Relaxed structures from a DFT study of Br on Si's site in Si (Fd-3m)

They can include metastable forms and reference structures, such as a clean host or a free molecule. Learned potentials proposed many of the starting structures, and made any amorphous part.

A periodic cell (BrSi53, charge +3), relaxed in r2SCAN:
54
Lattice="8.1665 -8.1665 0 8.1665 0 8.1665 0 -8.1665 8.1665" pbc="T T T"
Si 4.765 -3.401 2.046
Si 7.308 -5.957 2.24
Si 2.22 -0.856 2.246
Si 8.774 -10.229 3.428
Si 6.099 -7.564 3.43
Si 3.396 -4.771 3.374
Si 4.78 -6.093 4.73
Si 2.076 -3.386 4.73
Si 7.461 -3.412 4.729
Si 4.755 -0.704 4.728
Si 7.482 -8.854 4.812
Si 10.209 -6.122 4.806
Si 8.817 -12.887 6.082
Si 11.56 -10.19 6.113
Si 3.446 -7.523 6.083
Si 8.847 -7.486 6.14
Si 6.142 -4.773 6.114
Si 6.116 -10.22 6.153
Si 2.267 -5.904 7.287
Si 7.258 -0.904 7.287
Si 4.77 -3.396 7.426
Si 7.507 -11.551 7.5
Si 4.788 -8.827 7.5
Si 10.208 -8.845 7.475
Si 7.49 -6.123 7.476
Si 12.908 -6.145 7.5
Si 10.188 -3.421 7.502
Br 8.86 -15.624 8.713
Si 6.106 -12.914 8.81
Si 3.421 -10.223 8.811
Si 8.857 -10.189 8.847
Si 6.147 -7.474 8.848
Si 11.618 -12.883 8.913
Si 14.249 -10.25 8.924
Si 11.549 -7.497 8.851
Si 8.837 -4.781 8.851
Si 10.213 -11.526 10.204
Si 12.879 -8.855 10.212
Si 7.495 -8.839 10.19
Si 4.812 -6.117 10.206
Si 10.203 -6.13 10.192
Si 7.481 -3.45 10.212
Si 6.136 -10.197 11.54
Si 8.847 -7.485 11.548
Si 11.595 -15.577 11.592
Si 8.916 -12.907 11.589
Si 14.283 -12.924 11.613
Si 11.571 -10.219 11.612
Si 10.191 -8.83 12.907
Si 7.505 -6.139 12.907
Si 12.927 -11.571 12.961
Si 14.252 -15.614 14.25
Si 11.572 -12.925 14.32
Si 8.881 -10.245 14.252

A periodic cell (BrSi53, charge +1), relaxed in r2SCAN:
54
Lattice="8.1665 -8.1665 0 8.1665 0 8.1665 0 -8.1665 8.1665" pbc="T T T"
Si 4.762 -3.394 2.051
Si 7.269 -5.896 2.232
Si 2.246 -0.876 2.223
Si 8.821 -10.224 3.433
Si 6.093 -7.499 3.435
Si 3.396 -4.759 3.403
Si 7.482 -8.838 4.77
Si 4.753 -6.107 4.77
Si 10.2 -6.118 4.771
Si 2.049 -3.398 4.766
Si 7.469 -3.388 4.767
Si 4.761 -0.684 4.762
Si 8.809 -12.904 6.107
Si 6.12 -10.198 6.132
Si 11.56 -10.195 6.134
Si 3.413 -7.512 6.112
Si 8.84 -7.477 6.132
Si 6.124 -4.759 6.135
Si 2.188 -5.963 7.326
Si 7.307 -0.847 7.297
Si 7.481 -11.549 7.488
Si 4.769 -8.841 7.492
Si 10.201 -8.835 7.484
Si 7.483 -6.117 7.487
Si 12.917 -6.119 7.489
Si 4.754 -3.398 7.479
Si 10.204 -3.402 7.494
Br 8.838 -15.632 8.78
Si 6.094 -12.895 8.825
Si 3.424 -10.224 8.833
Si 8.843 -10.192 8.848
Si 11.58 -12.903 8.908
Si 14.26 -10.222 8.901
Si 6.126 -7.477 8.851
Si 11.558 -7.478 8.85
Si 8.841 -4.759 8.853
Si 10.191 -11.54 10.22
Si 7.479 -8.841 10.2
Si 12.904 -8.832 10.218
Si 4.778 -6.125 10.219
Si 10.207 -6.113 10.202
Si 7.485 -3.411 10.218
Si 11.587 -15.625 11.6
Si 8.86 -12.894 11.603
Si 14.279 -12.916 11.59
Si 6.125 -10.195 11.568
Si 11.565 -10.203 11.591
Si 8.841 -7.476 11.553
Si 12.921 -11.561 12.948
Si 10.193 -8.832 12.911
Si 7.484 -6.123 12.908
Si 14.265 -15.617 14.27
Si 11.56 -12.925 14.303
Si 8.872 -10.218 14.276

A periodic cell (BrSi53, charge -1), relaxed in r2SCAN:
54
Lattice="8.1665 -8.1665 0 8.1665 0 8.1665 0 -8.1665 8.1665" pbc="T T T"
Br 8.418 -7.924 1.216
Si 4.782 -3.385 2.037
Si 7.25 -5.891 2.24
Si 2.276 -0.924 2.244
Si 8.847 -10.268 3.446
Si 6.064 -7.481 3.445
Si 3.415 -4.751 3.407
Si 7.494 -8.837 4.722
Si 10.214 -6.118 4.742
Si 4.734 -6.13 4.786
Si 2.036 -3.431 4.785
Si 7.493 -3.379 4.779
Si 4.788 -0.671 4.782
Si 8.906 -12.957 6.147
Si 6.141 -10.189 6.111
Si 11.574 -10.215 6.124
Si 8.849 -7.483 6.109
Si 3.37 -7.426 6.149
Si 6.117 -4.759 6.123
Si 7.317 -0.854 7.33
Si 7.517 -11.561 7.444
Si 4.767 -8.814 7.446
Si 10.215 -8.841 7.468
Si 1.946 -6.211 7.496
Si 7.491 -6.117 7.468
Si 12.942 -6.105 7.48
Si 4.718 -3.448 7.493
Si 10.226 -3.394 7.479
Si 11.497 -12.999 8.79
Si 6.129 -12.882 8.815
Si 14.224 -10.275 8.836
Si 3.449 -10.207 8.814
Si 8.85 -10.202 8.837
Si 6.13 -7.482 8.837
Si 11.575 -7.476 8.838
Si 8.856 -4.759 8.839
Si 10.218 -11.578 10.174
Si 7.498 -8.833 10.194
Si 12.929 -8.845 10.194
Si 4.752 -6.114 10.172
Si 10.22 -6.113 10.202
Si 7.486 -3.406 10.195
Si 11.609 -15.641 11.579
Si 8.858 -12.889 11.579
Si 14.293 -12.94 11.556
Si 6.142 -10.188 11.574
Si 11.56 -10.205 11.555
Si 8.855 -7.477 11.568
Si 12.942 -11.556 12.909
Si 10.237 -8.823 12.922
Si 7.511 -6.095 12.922
Si 14.317 -15.617 14.287
Si 11.58 -12.921 14.281
Si 8.883 -10.186 14.285

A periodic cell (BrSi53, charge -1, atomic moments summing to 0.7 μB), relaxed in r2SCAN:
54
Lattice="8.1665 -8.1665 0 8.1665 0 8.1665 0 -8.1665 8.1665" pbc="T T T"
Br 8.786 -7.548 1.258
Si 4.769 -3.396 2.03
Si 7.235 -5.871 2.179
Si 2.292 -0.933 2.178
Si 8.876 -10.252 3.425
Si 6.082 -7.454 3.425
Si 3.41 -4.755 3.409
Si 7.507 -8.826 4.698
Si 10.193 -6.14 4.694
Si 4.748 -6.118 4.781
Si 2.048 -3.418 4.782
Si 7.487 -3.388 4.773
Si 4.778 -0.68 4.774
Si 8.842 -12.933 6.12
Si 6.144 -10.186 6.083
Si 11.578 -10.211 6.137
Si 3.397 -7.488 6.121
Si 8.85 -7.481 6.1
Si 6.122 -4.755 6.136
Si 7.382 -0.79 7.327
Si 12.924 -6.116 7.45
Si 2.123 -6.039 7.358
Si 10.216 -3.411 7.448
Si 7.485 -11.552 7.451
Si 4.778 -8.847 7.452
Si 10.206 -8.839 7.464
Si 7.494 -6.125 7.465
Si 4.764 -3.402 7.503
Si 6.078 -12.875 8.796
Si 11.56 -12.939 8.837
Si 3.456 -10.256 8.795
Si 8.841 -10.203 8.833
Si 14.297 -10.202 8.839
Si 6.129 -7.491 8.832
Si 11.572 -7.474 8.831
Si 8.86 -4.761 8.832
Si 10.196 -11.572 10.185
Si 7.484 -8.848 10.198
Si 12.941 -8.826 10.187
Si 4.759 -6.138 10.185
Si 10.219 -6.115 10.197
Si 7.505 -3.392 10.187
Si 14.295 -12.93 11.542
Si 11.57 -10.203 11.542
Si 11.606 -15.678 11.577
Si 8.824 -12.893 11.577
Si 6.126 -10.207 11.577
Si 8.851 -7.481 11.559
Si 12.935 -11.565 12.901
Si 10.216 -8.846 12.909
Si 7.486 -6.117 12.91
Si 11.556 -12.945 14.245
Si 14.297 -15.643 14.277
Si 8.858 -10.205 14.274

A periodic cell (BrSi53, atomic moments summing to 0.4 μB), relaxed in r2SCAN:
54
Lattice="8.1665 -8.1665 0 8.1665 0 8.1665 0 -8.1665 8.1665" pbc="T T T"
Br 8.572 -7.768 0.999
Si 4.762 -3.403 2.05
Si 7.271 -5.9 2.22
Si 2.259 -0.9 2.22
Si 8.847 -10.253 3.438
Si 6.083 -7.482 3.436
Si 3.398 -4.768 3.414
Si 7.493 -8.839 4.737
Si 4.741 -6.128 4.782
Si 10.204 -6.127 4.752
Si 2.038 -3.426 4.784
Si 7.476 -3.399 4.777
Si 4.765 -0.689 4.778
Si 8.833 -12.934 6.128
Si 6.133 -10.197 6.118
Si 11.561 -10.217 6.138
Si 3.398 -7.497 6.127
Si 8.845 -7.487 6.121
Si 6.116 -4.77 6.136
Si 7.307 -0.865 7.302
Si 2.145 -6.018 7.359
Si 7.486 -11.561 7.477
Si 4.769 -8.845 7.478
Si 10.205 -8.845 7.481
Si 7.487 -6.126 7.481
Si 12.928 -6.118 7.484
Si 4.74 -3.427 7.492
Si 10.214 -3.407 7.483
Si 6.1 -12.894 8.832
Si 3.436 -10.232 8.83
Si 8.841 -10.204 8.847
Si 6.129 -7.49 8.847
Si 11.566 -7.483 8.846
Si 8.85 -4.767 8.846
Si 11.558 -12.94 8.868
Si 14.247 -10.253 8.857
Si 10.201 -11.562 10.203
Si 7.481 -8.851 10.207
Si 12.929 -8.841 10.201
Si 4.768 -6.132 10.202
Si 10.209 -6.124 10.206
Si 7.49 -3.406 10.201
Si 11.596 -15.648 11.59
Si 8.852 -12.899 11.591
Si 14.29 -12.932 11.57
Si 6.124 -10.207 11.579
Si 11.569 -10.207 11.569
Si 8.844 -7.487 11.565
Si 12.934 -11.565 12.928
Si 10.209 -8.843 12.917
Si 7.488 -6.124 12.918
Si 14.283 -15.635 14.279
Si 11.568 -12.932 14.288
Si 8.867 -10.217 14.277

A periodic cell (BrSi53, charge +2, atomic moments summing to 0.3 μB), relaxed in r2SCAN:
54
Lattice="8.1665 -8.1665 0 8.1665 0 8.1665 0 -8.1665 8.1665" pbc="T T T"
Si 4.767 -3.4 2.049
Si 7.281 -5.918 2.231
Si 2.252 -0.886 2.234
Si 8.803 -10.233 3.427
Si 6.099 -7.531 3.427
Si 3.399 -4.768 3.389
Si 4.768 -6.104 4.749
Si 2.063 -3.398 4.748
Si 7.468 -3.402 4.748
Si 4.764 -0.697 4.749
Si 7.488 -8.845 4.783
Si 10.206 -6.126 4.78
Si 8.813 -12.9 6.093
Si 6.123 -10.21 6.132
Si 11.564 -10.199 6.124
Si 3.433 -7.521 6.095
Si 8.848 -7.485 6.132
Si 6.134 -4.768 6.123
Si 2.22 -5.946 7.309
Si 7.297 -0.868 7.296
Si 7.496 -11.548 7.488
Si 4.786 -8.836 7.489
Si 10.208 -8.844 7.476
Si 7.49 -6.123 7.476
Si 12.912 -6.133 7.491
Si 4.765 -3.401 7.456
Si 10.2 -3.419 7.491
Br 8.855 -15.641 8.725
Si 6.099 -12.901 8.81
Si 3.433 -10.233 8.81
Si 8.853 -10.194 8.845
Si 6.142 -7.479 8.845
Si 11.555 -7.49 8.847
Si 8.843 -4.776 8.847
Si 11.6 -12.9 8.91
Si 14.262 -10.236 8.911
Si 10.204 -11.537 10.208
Si 7.49 -8.844 10.193
Si 12.895 -8.845 10.21
Si 4.799 -6.128 10.209
Si 10.209 -6.123 10.195
Si 7.489 -3.435 10.209
Si 8.848 -7.484 11.546
Si 11.597 -15.609 11.593
Si 8.887 -12.903 11.592
Si 14.287 -12.926 11.596
Si 6.134 -10.198 11.554
Si 11.571 -10.214 11.596
Si 12.928 -11.571 12.946
Si 10.196 -8.834 12.905
Si 7.499 -6.137 12.905
Si 14.263 -15.617 14.26
Si 11.569 -12.93 14.301
Si 8.881 -10.236 14.26

A periodic cell (BrSi53, charge +3), relaxed in r2SCAN:
54
Lattice="8.1665 -8.1665 0 8.1665 0 8.1665 0 -8.1665 8.1665" pbc="T T T"
Si 4.748 -3.399 2.04
Si 7.283 -5.957 2.212
Si 2.241 -0.901 2.276
Si 8.755 -10.235 3.411
Si 6.08 -7.564 3.413
Si 3.379 -4.777 3.36
Si 4.758 -6.101 4.724
Si 2.061 -3.391 4.714
Si 7.45 -3.406 4.729
Si 4.739 -0.708 4.713
Si 7.463 -8.854 4.796
Si 10.187 -6.124 4.79
Si 8.803 -12.887 6.058
Si 6.104 -10.228 6.137
Si 11.541 -10.19 6.097
Si 3.422 -7.538 6.076
Si 8.825 -7.486 6.126
Si 6.118 -4.771 6.102
Si 2.234 -5.917 7.271
Si 7.263 -0.884 7.288
Si 4.746 -3.396 7.417
Si 7.492 -11.559 7.486
Si 4.779 -8.834 7.487
Si 10.188 -8.846 7.459
Si 12.895 -6.152 7.484
Si 7.467 -6.122 7.461
Si 10.177 -3.43 7.492
Br 8.768 -15.574 8.663
Si 6.076 -12.909 8.792
Si 3.406 -10.223 8.796
Si 8.842 -10.194 8.831
Si 6.133 -7.48 8.836
Si 11.531 -7.497 8.834
Si 8.821 -4.786 8.838
Si 11.595 -12.893 8.897
Si 14.233 -10.248 8.902
Si 10.194 -11.535 10.19
Si 12.863 -8.858 10.192
Si 7.482 -8.844 10.177
Si 4.794 -6.122 10.189
Si 10.185 -6.135 10.178
Si 7.46 -3.453 10.193
Si 6.122 -10.198 11.53
Si 8.828 -7.485 11.537
Si 11.573 -15.581 11.577
Si 8.892 -12.907 11.579
Si 14.264 -12.927 11.598
Si 11.551 -10.219 11.593
Si 12.905 -11.574 12.945
Si 10.173 -8.833 12.893
Si 7.482 -6.143 12.897
Si 14.23 -15.624 14.229
Si 11.556 -12.934 14.307
Si 8.874 -10.242 14.254

A periodic cell (BrSi53, atomic moments summing to 0.4 μB), relaxed in r2SCAN:
54
Lattice="8.1665 -8.1665 0 8.1665 0 8.1665 0 -8.1665 8.1665" pbc="T T T"
Si 4.758 -3.394 2.05
Si 7.256 -5.905 2.204
Si 2.242 -0.901 2.206
Si 8.829 -10.236 3.426
Si 6.085 -7.488 3.425
Si 3.395 -4.758 3.415
Si 10.187 -6.13 4.732
Si 7.481 -8.839 4.751
Si 4.752 -6.113 4.78
Si 2.039 -3.402 4.779
Si 7.477 -3.385 4.775
Si 4.764 -0.673 4.775
Si 8.811 -12.918 6.11
Si 6.117 -10.2 6.122
Si 11.565 -10.2 6.139
Si 3.399 -7.505 6.111
Si 8.838 -7.48 6.122
Si 6.118 -4.752 6.14
Si 2.2 -5.946 7.293
Si 7.331 -0.826 7.305
Si 7.468 -11.558 7.482
Si 4.758 -8.85 7.482
Si 10.198 -8.839 7.481
Si 7.479 -6.12 7.481
Si 12.913 -6.12 7.474
Si 4.762 -3.388 7.498
Si 10.199 -3.407 7.474
Si 6.075 -12.896 8.826
Si 3.421 -10.243 8.828
Si 8.832 -10.198 8.845
Si 6.117 -7.485 8.845
Si 11.558 -7.477 8.847
Si 8.841 -4.761 8.847
Si 11.58 -12.904 8.86
Si 14.282 -10.201 8.867
Br 9.014 -15.461 9.165
Si 10.188 -11.563 10.199
Si 7.474 -8.842 10.206
Si 12.917 -8.837 10.203
Si 4.752 -6.13 10.2
Si 10.205 -6.113 10.205
Si 7.479 -3.401 10.203
Si 11.586 -15.655 11.587
Si 8.831 -12.896 11.589
Si 14.278 -12.928 11.565
Si 6.119 -10.197 11.583
Si 11.557 -10.206 11.566
Si 8.84 -7.478 11.563
Si 12.919 -11.566 12.925
Si 10.196 -8.845 12.912
Si 7.472 -6.123 12.912
Si 14.277 -15.635 14.281
Si 11.549 -12.937 14.278
Si 8.854 -10.209 14.279

A periodic cell (BrSi127, charge -1, atomic moments summing to 0.7 μB), relaxed in r2SCAN:
128
Lattice="10.8887 -10.8887 0 10.8887 0 10.8887 0 -10.8887 10.8887" pbc="T T T"
Si 7.476 -6.118 2.039
Si 4.771 -3.413 2.039
Si 9.95 -8.589 2.239
Si 2.298 -0.941 2.239
Si 6.13 -7.485 3.414
Si 3.404 -4.759 3.414
Si 11.587 -12.987 3.454
Si 8.791 -10.188 3.453
Si 10.218 -11.559 4.742
Si 12.918 -8.86 4.738
Si 7.459 -8.844 4.802
Si 4.763 -6.125 4.763
Si 10.202 -6.105 4.794
Si 2.045 -3.43 4.802
Si 7.486 -3.402 4.764
Si 4.784 -0.687 4.795
Si 11.573 -15.665 6.146
Si 8.857 -12.921 6.115
Si 14.293 -12.935 6.143
Si 6.112 -10.205 6.146
Si 11.568 -10.209 6.122
Si 3.401 -7.487 6.136
Si 8.843 -7.484 6.143
Si 6.124 -4.765 6.134
Si 10.206 -14.289 7.48
Si 7.488 -11.572 7.481
Si 12.927 -11.567 7.486
Si 4.76 -8.85 7.495
Si 10.21 -8.851 7.486
Si 15.647 -8.844 7.477
Si 2.039 -6.128 7.494
Si 7.485 -6.122 7.501
Si 12.933 -6.131 7.477
Si 4.767 -3.404 7.501
Si 10.211 -3.403 7.49
Si 7.487 -0.677 7.492
Si 11.554 -18.365 8.834
Si 8.84 -15.644 8.848
Si 6.132 -12.937 8.849
Si 11.566 -12.93 8.848
Si 3.411 -10.222 8.835
Si 8.847 -10.211 8.848
Si 14.29 -10.205 8.846
Si 11.572 -7.487 8.847
Si 14.291 -15.66 8.862
Si 17.022 -12.928 8.864
Si 6.117 -7.487 8.862
Si 8.849 -4.756 8.863
Si 2.164 -8.721 10.059
Si 10.082 -0.811 10.05
Si 10.207 -17.001 10.198
Si 7.479 -14.298 10.217
Si 12.927 -14.291 10.21
Si 4.775 -11.569 10.199
Si 10.207 -11.57 10.212
Si 15.652 -11.563 10.209
Si 7.486 -8.85 10.21
Si 12.933 -8.845 10.211
Si 18.364 -8.848 10.196
Si 4.762 -6.127 10.231
Si 10.214 -6.125 10.21
Si 15.656 -6.122 10.211
Si 7.489 -3.4 10.231
Si 12.93 -3.415 10.195
Si 8.796 -18.324 11.53
Si 3.452 -12.982 11.53
Si 14.292 -18.374 11.578
Si 6.121 -15.656 11.594
Si 11.563 -15.651 11.574
Si 17.013 -15.653 11.575
Si 8.843 -12.934 11.576
Si 14.291 -12.929 11.571
Si 19.734 -12.932 11.575
Si 6.127 -10.214 11.574
Si 11.57 -10.207 11.576
Si 17.013 -10.202 11.574
Si 8.848 -7.486 11.571
Si 14.295 -7.483 11.576
Si 11.575 -4.765 11.575
Br 11.539 -21.127 12.174
Si 12.919 -17.016 12.927
Si 10.201 -14.295 12.934
Si 15.651 -14.293 12.931
Si 7.482 -11.576 12.935
Si 12.932 -11.57 12.936
Si 18.38 -11.554 12.928
Si 4.761 -8.859 12.926
Si 10.207 -8.846 12.936
Si 15.656 -8.841 12.935
Si 7.484 -6.127 12.931
Si 12.937 -6.122 12.935
Si 10.222 -3.398 12.928
Si 14.343 -21.113 14.334
Si 17.009 -18.383 14.29
Si 11.555 -18.323 14.335
Si 8.843 -15.659 14.301
Si 14.283 -15.657 14.291
Si 19.74 -15.648 14.286
Si 6.118 -12.934 14.3
Si 11.566 -12.934 14.296
Si 17.019 -12.926 14.286
Si 8.843 -10.211 14.296
Si 14.295 -10.206 14.297
Si 11.572 -7.482 14.297
Si 15.647 -17.019 15.646
Si 18.381 -14.286 15.647
Si 12.926 -14.297 15.656
Si 10.207 -11.57 15.655
Si 15.66 -11.569 15.654
Si 7.48 -8.851 15.656
Si 12.932 -8.846 15.655
Si 10.208 -6.118 15.654
Si 17.019 -21.105 17.03
Si 14.279 -18.386 16.998
Si 19.733 -18.373 17.011
Si 17.013 -15.653 17.005
Si 11.56 -15.648 17.029
Si 8.848 -12.929 17.024
Si 14.293 -12.933 17.011
Si 11.569 -10.208 17.016
Si 18.372 -17.01 18.371
Si 15.655 -14.295 18.371
Si 12.932 -11.572 18.367
Si 10.204 -8.846 18.368
Si 19.724 -21.086 19.721
Si 17.005 -18.371 19.733
Si 14.295 -15.662 19.733
Si 11.582 -12.944 19.718

A periodic cell (BrSi127, charge +1), relaxed in r2SCAN:
128
Lattice="10.8887 -10.8887 0 10.8887 0 10.8887 0 -10.8887 10.8887" pbc="T T T"
Si 7.473 -6.113 2.049
Si 4.776 -3.416 2.049
Si 9.985 -8.622 2.26
Si 2.267 -0.903 2.259
Si 11.543 -12.961 3.431
Si 8.815 -10.235 3.432
Si 6.12 -7.49 3.401
Si 3.398 -4.767 3.402
Si 10.209 -11.568 4.777
Si 7.475 -8.842 4.777
Si 12.929 -8.848 4.779
Si 4.765 -6.123 4.764
Si 10.201 -6.114 4.778
Si 2.046 -3.413 4.776
Si 7.485 -3.403 4.764
Si 4.774 -0.687 4.778
Si 11.562 -15.653 6.126
Si 8.843 -12.933 6.126
Si 14.289 -12.93 6.13
Si 6.124 -10.214 6.126
Si 11.568 -10.209 6.133
Si 3.4 -7.488 6.118
Si 8.847 -7.488 6.13
Si 6.125 -4.763 6.126
Si 10.209 -14.288 7.486
Si 7.489 -11.568 7.487
Si 12.93 -11.57 7.49
Si 4.775 -8.839 7.474
Si 10.207 -8.847 7.49
Si 15.648 -8.85 7.488
Si 2.05 -6.113 7.474
Si 7.485 -6.124 7.488
Si 12.928 -6.13 7.488
Si 4.764 -3.403 7.488
Si 10.201 -3.417 7.473
Si 7.472 -0.688 7.474
Si 11.544 -18.343 8.814
Si 8.842 -15.647 8.84
Si 6.129 -12.934 8.841
Si 11.567 -12.928 8.848
Si 3.434 -10.232 8.814
Si 8.849 -10.209 8.849
Si 14.288 -10.208 8.85
Si 14.288 -15.648 8.851
Si 17.011 -12.929 8.851
Si 6.128 -7.489 8.851
Si 11.569 -7.488 8.85
Si 8.848 -4.766 8.851
Si 2.221 -8.667 10.021
Si 10.017 -0.871 10.006
Si 10.208 -16.997 10.206
Si 7.488 -14.289 10.209
Si 12.93 -14.286 10.209
Si 4.779 -11.569 10.207
Si 10.209 -11.568 10.21
Si 15.648 -11.57 10.208
Si 7.491 -8.847 10.209
Si 12.928 -8.849 10.211
Si 18.356 -8.846 10.206
Si 4.773 -6.115 10.201
Si 10.207 -6.128 10.208
Si 15.649 -6.128 10.21
Si 7.475 -3.413 10.204
Si 12.931 -3.42 10.206
Br 11.576 -21.08 11.499
Si 8.811 -18.339 11.541
Si 3.438 -12.966 11.542
Si 14.317 -18.348 11.593
Si 6.125 -15.653 11.563
Si 17.012 -15.654 11.575
Si 11.57 -15.644 11.568
Si 19.71 -12.955 11.593
Si 8.848 -12.928 11.568
Si 14.29 -12.929 11.572
Si 6.132 -10.206 11.568
Si 11.568 -10.208 11.572
Si 17.006 -10.211 11.568
Si 8.848 -7.487 11.571
Si 14.288 -7.488 11.57
Si 11.566 -4.77 11.568
Si 12.931 -16.998 12.929
Si 10.208 -14.288 12.929
Si 15.652 -14.29 12.929
Si 7.488 -11.569 12.93
Si 12.93 -11.569 12.931
Si 18.36 -11.571 12.93
Si 4.777 -8.846 12.93
Si 10.208 -8.847 12.931
Si 15.65 -8.848 12.928
Si 7.488 -6.126 12.929
Si 12.928 -6.127 12.929
Si 10.206 -3.416 12.93
Si 14.324 -21.07 14.323
Si 17.017 -18.37 14.293
Si 11.596 -18.341 14.323
Si 19.731 -15.656 14.294
Si 8.85 -15.649 14.289
Si 14.296 -15.648 14.293
Si 6.127 -12.927 14.289
Si 11.57 -12.93 14.289
Si 17.009 -12.934 14.294
Si 8.847 -10.207 14.289
Si 14.291 -10.209 14.29
Si 11.568 -7.485 14.29
Si 15.652 -17.013 15.65
Si 12.93 -14.291 15.649
Si 10.207 -11.57 15.647
Si 7.487 -8.847 15.649
Si 12.929 -8.849 15.647
Si 18.375 -14.29 15.65
Si 15.652 -11.568 15.65
Si 10.209 -6.125 15.65
Si 17.013 -21.089 17.013
Si 14.295 -18.37 17.015
Si 19.73 -18.369 17.007
Si 11.576 -15.653 17.013
Si 17.013 -15.652 17.009
Si 8.848 -12.928 17.01
Si 14.296 -12.935 17.007
Si 11.567 -10.209 17.005
Si 18.373 -17.011 18.371
Si 15.654 -14.292 18.372
Si 12.931 -11.571 18.357
Si 10.206 -8.845 18.358
Si 19.701 -21.07 19.701
Si 17.008 -18.369 19.728
Si 14.296 -15.658 19.728
Si 11.595 -12.964 19.701

A periodic cell (BrSi127, charge -1, atomic moments summing to 0.6 μB), relaxed in r2SCAN:
128
Lattice="10.8887 -10.8887 0 10.8887 0 10.8887 0 -10.8887 10.8887" pbc="T T T"
Si 7.48 -6.119 2.053
Si 4.771 -3.411 2.053
Si 9.999 -8.639 2.274
Si 2.262 -0.901 2.285
Si 6.122 -7.486 3.409
Si 3.4 -4.765 3.409
Si 11.557 -12.978 3.458
Si 8.8 -10.221 3.456
Si 10.208 -11.57 4.784
Si 7.465 -8.842 4.793
Si 12.931 -8.847 4.785
Si 4.761 -6.127 4.773
Si 10.202 -6.107 4.791
Si 2.048 -3.424 4.795
Si 7.487 -3.401 4.774
Si 4.782 -0.687 4.793
Si 11.566 -15.659 6.132
Si 8.843 -12.934 6.133
Si 14.293 -12.932 6.137
Si 6.118 -10.211 6.132
Si 11.569 -10.209 6.139
Si 3.398 -7.489 6.133
Si 8.843 -7.483 6.137
Si 6.123 -4.763 6.132
Si 10.208 -14.296 7.491
Si 7.483 -11.571 7.491
Si 12.932 -11.572 7.496
Si 4.769 -8.854 7.487
Si 10.206 -8.846 7.496
Si 15.656 -8.848 7.491
Si 2.036 -6.12 7.486
Si 7.483 -6.123 7.501
Si 12.931 -6.122 7.492
Si 4.766 -3.405 7.501
Si 10.214 -3.409 7.487
Si 7.479 -0.675 7.486
Si 11.553 -18.353 8.821
Si 8.842 -15.652 8.848
Si 6.125 -12.934 8.849
Si 11.567 -12.933 8.85
Si 3.422 -10.224 8.823
Si 14.293 -10.207 8.85
Si 14.288 -15.658 8.855
Si 17.019 -12.927 8.856
Si 8.843 -10.21 8.851
Si 6.118 -7.488 8.856
Si 11.57 -7.483 8.851
Si 8.849 -4.757 8.856
Si 2.215 -8.673 10.012
Si 10.017 -0.868 9.998
Si 10.212 -17.006 10.209
Si 7.484 -14.295 10.213
Si 12.93 -14.292 10.213
Si 4.772 -11.566 10.21
Si 10.207 -11.572 10.212
Si 15.652 -11.57 10.213
Si 7.485 -8.848 10.213
Si 12.931 -8.847 10.211
Si 18.365 -8.85 10.21
Si 4.766 -6.123 10.222
Si 10.208 -6.126 10.213
Si 15.654 -6.124 10.214
Si 7.48 -3.409 10.222
Si 12.927 -3.412 10.211
Si 8.822 -18.349 11.549
Si 14.303 -18.362 11.577
Si 6.125 -15.654 11.573
Si 17.011 -15.653 11.572
Si 11.566 -15.648 11.574
Si 3.429 -12.956 11.551
Si 8.845 -12.931 11.571
Si 14.29 -12.93 11.572
Si 19.719 -12.946 11.579
Si 6.129 -10.211 11.574
Si 11.568 -10.208 11.57
Si 17.008 -10.206 11.574
Si 8.846 -7.486 11.573
Si 14.291 -7.485 11.572
Si 11.57 -4.769 11.575
Br 11.548 -21.122 11.988
Si 12.928 -17.013 12.931
Si 10.205 -14.291 12.936
Si 15.653 -14.294 12.932
Si 7.488 -11.573 12.936
Si 12.93 -11.57 12.933
Si 18.372 -11.567 12.932
Si 4.766 -8.85 12.932
Si 10.208 -8.849 12.934
Si 15.651 -8.846 12.936
Si 7.484 -6.125 12.932
Si 12.932 -6.127 12.937
Si 10.211 -3.404 12.932
Si 14.337 -21.083 14.345
Si 17.013 -18.374 14.293
Si 11.582 -18.33 14.343
Si 14.29 -15.653 14.292
Si 19.735 -15.652 14.292
Si 8.846 -15.649 14.298
Si 6.126 -12.929 14.298
Si 11.568 -12.93 14.293
Si 17.013 -12.931 14.292
Si 8.846 -10.209 14.294
Si 14.29 -10.209 14.293
Si 11.568 -7.486 14.294
Si 15.652 -17.015 15.655
Si 12.928 -14.295 15.654
Si 18.375 -14.292 15.655
Si 10.207 -11.571 15.656
Si 15.655 -11.569 15.655
Si 7.483 -8.85 15.655
Si 12.931 -8.847 15.655
Si 10.209 -6.123 15.655
Si 17.017 -21.096 17.02
Si 14.294 -18.371 17.023
Si 19.732 -18.372 17.007
Si 17.013 -15.653 17.014
Si 11.571 -15.648 17.02
Si 8.85 -12.926 17.023
Si 14.293 -12.933 17.008
Si 11.568 -10.208 17.01
Si 18.375 -17.015 18.376
Si 15.652 -14.292 18.376
Si 12.932 -11.571 18.365
Si 10.207 -8.845 18.365
Si 19.711 -21.077 19.708
Si 17.012 -18.371 19.737
Si 14.294 -15.653 19.738
Si 11.588 -12.952 19.71
